Relaxed structures: CuGaS2

In CuGaS2, one Ga atom in 7 was replaced by Ge, Sn or Hg. All runs used one cell of 28 atoms, in which the atoms and the lattice relaxed.

CuGaS2 (R-3m), relaxed in r2SCAN (VASP):
{"group": "R-3m", "cell": {"a": 3.525, "c": 17.399}, "sites": [["Cu", "3b", 0, 0, 0.5], ["Ga", "3a", 0, 0, 0], ["S", "6c", 0, 0, 0.2511]]}

CuGaS2 (R-3m), relaxed in PBEsol (VASP):
{"group": "R-3m", "cell": {"a": 3.507, "c": 17.13}, "sites": [["Cu", "3b", 0, 0, 0.5], ["Ga", "3a", 0, 0, 0], ["S", "6c", 0, 0, 0.2489]]}

Ge substituting for Ga in CuGaS2 (R-3m), 1 in 7, relaxed in r2SCAN (VASP):
{"group": "R-3", "cell": {"a": 9.351, "c": 17.389}, "sites": [["Cu", "3b", 0, 0, 0.5], ["Cu", "18f", 0.0484, 0.2376, 0.1668], ["Ga", "18f", 0.0461, 0.2372, 0.6665], ["Ge", "3a", 0, 0, 0], ["S", "6c", 0, 0, 0.2512], ["S", "18f", 0.046, 0.2369, 0.4152], ["S", "18f", 0.047, 0.2432, 0.9158]]}

Ge substituting for Ga in CuGaS2 (R-3m), 1 in 7, relaxed in PBEsol (VASP):
{"group": "R-3", "cell": {"a": 9.292, "c": 17.152}, "sites": [["Cu", "3b", 0, 0, 0.5], ["Cu", "18f", 0.0491, 0.2378, 0.1666], ["Ga", "18f", 0.0464, 0.2373, 0.6667], ["Ge", "3a", 0, 0, 0], ["S", "6c", 0, 0, 0.2492], ["S", "18f", 0.0463, 0.2371, 0.4172], ["S", "18f", 0.0474, 0.2425, 0.9141]]}

Sn substituting for Ga in CuGaS2 (R-3m), 1 in 7, relaxed in r2SCAN (VASP):
{"group": "R-3", "cell": {"a": 9.412, "c": 17.48}, "sites": [["Cu", "3b", 0, 0, 0.5], ["Cu", "18f", 0.054, 0.2402, 0.1671], ["Ga", "18f", 0.043, 0.2337, 0.6666], ["S", "6c", 0, 0, 0.2504], ["S", "18f", 0.0436, 0.2355, 0.4147], ["S", "18f", 0.0473, 0.2487, 0.9142], ["Sn", "3a", 0, 0, 0]]}

Sn substituting for Ga in CuGaS2 (R-3m), 1 in 7, relaxed in PBEsol (VASP):
{"group": "R-3", "cell": {"a": 9.358, "c": 17.232}, "sites": [["Cu", "3b", 0, 0, 0.5], ["Cu", "18f", 0.0542, 0.2392, 0.1664], ["Ga", "18f", 0.0427, 0.234, 0.6668], ["S", "6c", 0, 0, 0.2483], ["S", "18f", 0.0426, 0.2347, 0.4165], ["S", "18f", 0.0474, 0.2505, 0.9118], ["Sn", "3a", 0, 0, 0]]}

Hg substituting for Ga in CuGaS2 (R-3m), 1 in 7, relaxed in r2SCAN (VASP):
{"group": "R-3", "cell": {"a": 9.425, "c": 17.422}, "sites": [["Cu", "3b", 0, 0, 0.5], ["Cu", "18f", 0.0552, 0.2401, 0.1667], ["Ga", "18f", 0.0436, 0.2368, 0.6672], ["Hg", "3a", 0, 0, 0], ["S", "6c", 0, 0, 0.2499], ["S", "18f", 0.0384, 0.2316, 0.4132], ["S", "18f", 0.0447, 0.2562, 0.9121]]}

Hg substituting for Ga in CuGaS2 (R-3m), 1 in 7, relaxed in PBEsol (VASP):
{"group": "R-3", "cell": {"a": 9.352, "c": 17.204}, "sites": [["Cu", "3b", 0, 0, 0.5], ["Cu", "18f", 0.0547, 0.2392, 0.1662], ["Ga", "18f", 0.0439, 0.2369, 0.6672], ["Hg", "3a", 0, 0, 0], ["S", "6c", 0, 0, 0.2477], ["S", "18f", 0.0393, 0.2321, 0.4157], ["S", "18f", 0.0456, 0.255, 0.9101]]}
